Relaxed structures: PdAgO2

Films of PdAgO2 with (100) faces were cut to different thicknesses. Each has the bulk's composition, and bare surfaces. Indices refer to the conventional cell of the ordered crystal (C2/m). The in-plane lattice was held at the bulk's, and all atoms relaxed.

PdAgO2 (C2/m), relaxed in r2SCAN (VASP):
{"group": "C2/m", "cell": {"a": 13.079, "b": 3.031, "c": 6.172, "beta": 117.0}, "sites": [["Ag", "4i", 0.2275, 0, 0.7824], ["O", "4i", 0.0547, 0, 0.7421], ["O", "4i", 0.1065, 0.5, 0.1773], ["Pd", "2a", 0, 0, 0], ["Pd", "2d", 0, 0.5, 0.5]]}

PdAgO2 (C2/m), relaxed in PBEsol (VASP):
{"group": "C2/m", "cell": {"a": 12.932, "b": 3.017, "c": 6.182, "beta": 117.24}, "sites": [["Ag", "4i", 0.2266, 0, 0.7865], ["O", "4i", 0.0524, 0, 0.74], ["O", "4i", 0.1076, 0.5, 0.1767], ["Pd", "2a", 0, 0, 0], ["Pd", "2d", 0, 0.5, 0.5]]}

PdAgO2 (C2/m), relaxed in HSE06 (VASP):
{"group": "C2/m", "cell": {"a": 12.754, "b": 3.027, "c": 6.157, "beta": 110.87}, "sites": [["Ag", "4i", 0.2274, 0, 0.7837], ["O", "4i", 0.0523, 0, 0.7295], ["O", "4i", 0.1016, 0.5, 0.1468], ["Pd", "2a", 0, 0, 0], ["Pd", "2d", 0, 0.5, 0.5]]}

The (100) surface of PdAgO2 (C2/m), 5.7 Å film, relaxed in r2SCAN (VASP):
8
Lattice="6.1713 0 0 0 3.0317 0 0 0 18.2079" pbc="T T F"
Ag 1.229 1.516 6.953
O 2.871 0 7.788
O 5.128 1.516 8.483
Pd 0.125 0 9.104
Pd 3.211 1.516 9.104
O 1.294 1.516 9.725
O 3.55 0 10.42
Ag 5.193 1.516 11.255

The (100) surface of PdAgO2 (C2/m), 5.7 Å film, relaxed in PBEsol (VASP):
8
Lattice="6.1824 0 0 0 3.0175 0 0 0 18.2079" pbc="T T F"
Ag 1.253 1.509 6.99
O 2.907 0 7.786
O 5.134 1.509 8.503
Pd 0.125 0 9.104
Pd 3.216 1.509 9.104
O 1.299 1.509 9.704
O 3.526 0 10.422
Ag 5.18 1.509 11.218

The (100) surface of PdAgO2 (C2/m), 5.7 Å film, relaxed in HSE06 (VASP):
8
Lattice="6.1456 0 0 0 3.0272 0 0 0 18.2079" pbc="T T F"
Ag 1.245 1.514 6.934
O 2.861 0 7.813
O 5.103 1.514 8.526
Pd 0.125 0 9.104
Pd 3.197 1.514 9.104
O 1.292 1.514 9.682
O 3.534 0 10.394
Ag 5.149 1.514 11.274

The (100) surface of PdAgO2 (C2/m), 11.5 Å film, relaxed in r2SCAN (VASP):
16
Lattice="6.1713 0 0 0 3.0317 0 0 0 23.9553" pbc="T T F"
Ag 1.234 1.516 6.936
O 2.868 0 7.766
O 5.102 1.516 8.405
Pd 0.057 0 9.06
Pd 3.233 1.516 9.072
O 1.265 1.516 9.7
O 3.696 0 10.318
Ag 0.522 1.516 11.713
Ag 2.939 0 12.242
O 5.936 1.516 13.637
O 2.196 0 14.255
Pd 0.228 0 14.883
Pd 3.404 1.516 14.895
O 4.53 0 15.55
O 0.593 1.516 16.19
Ag 2.227 0 17.02

The (100) surface of PdAgO2 (C2/m), 11.5 Å film, relaxed in PBEsol (VASP):
16
Lattice="6.1824 0 0 0 3.0175 0 0 0 23.9553" pbc="T T F"
Ag 1.265 1.509 7.003
O 2.901 0 7.801
O 5.106 1.509 8.468
Pd 0.057 0 9.092
Pd 3.235 1.509 9.113
O 1.27 1.509 9.71
O 3.694 0 10.354
Ag 0.551 1.509 11.706
Ag 2.916 0 12.249
O 5.955 1.509 13.601
O 2.197 0 14.246
Pd 0.232 0 14.842
Pd 3.41 1.509 14.864
O 4.544 0 15.487
O 0.566 1.509 16.154
Ag 2.202 0 16.952

The (100) surface of PdAgO2 (C2/m), 11.5 Å film, relaxed in HSE06 (VASP):
16
Lattice="6.1456 0 0 0 3.0272 0 0 0 23.9553" pbc="T T F"
Ag 0.882 1.514 6.852
O 2.503 0 7.718
O 4.737 1.514 8.374
Pd 5.862 0 9.01
Pd 2.875 1.514 8.995
O 0.926 1.514 9.618
O 3.306 0 10.214
Ag 0.493 1.514 11.706
Ag 2.953 0 12.249
O 0.14 1.514 13.741
O 2.521 0 14.337
Pd 3.73 1.514 14.946
Pd 0.571 0 14.96
O 4.855 0 15.581
O 0.944 1.514 16.238
Ag 2.564 0 17.103

The (100) surface of PdAgO2 (C2/m), 17.2 Å film, relaxed in r2SCAN (VASP):
24
Lattice="6.1713 0 0 0 3.0317 0 0 0 29.7028" pbc="T T F"
Ag 1.158 1.516 6.87
O 2.791 0 7.696
O 5.027 1.516 8.338
Pd 6.152 0 8.997
Pd 3.157 1.516 9.003
O 1.19 1.516 9.638
O 3.622 0 10.249
Ag 0.485 1.516 11.662
Ag 2.9 0 12.186
O 5.96 1.516 13.61
O 2.167 0 14.211
Pd 0.25 0 14.851
Pd 3.336 1.516 14.851
O 4.505 0 15.492
O 0.711 1.516 16.093
Ag 3.772 0 17.517
Ag 0.015 1.516 18.04
O 3.05 0 19.454
O 5.482 1.516 20.065
Pd 0.52 0 20.706
Pd 3.515 1.516 20.7
O 1.645 1.516 21.365
O 3.881 0 22.007
Ag 5.513 1.516 22.833

The (100) surface of PdAgO2 (C2/m), 17.2 Å film, relaxed in PBEsol (VASP):
24
Lattice="6.1824 0 0 0 3.0175 0 0 0 29.7028" pbc="T T F"
Ag 1.163 1.509 6.979
O 2.801 0 7.773
O 5.011 1.509 8.443
Pd 6.142 0 9.07
Pd 3.138 1.509 9.085
O 1.174 1.509 9.687
O 3.604 0 10.323
Ag 0.5 1.509 11.695
Ag 2.864 0 12.233
O 5.974 1.509 13.616
O 2.168 0 14.247
Pd 0.251 0 14.851
Pd 3.342 1.509 14.851
O 4.516 0 15.456
O 0.71 1.509 16.087
Ag 3.82 0 17.47
Ag 0.001 1.509 18.007
O 3.08 0 19.38
O 5.51 1.509 20.016
Pd 0.542 0 20.632
Pd 3.545 1.509 20.618
O 1.673 1.509 21.26
O 3.882 0 21.93
Ag 5.521 1.509 22.724
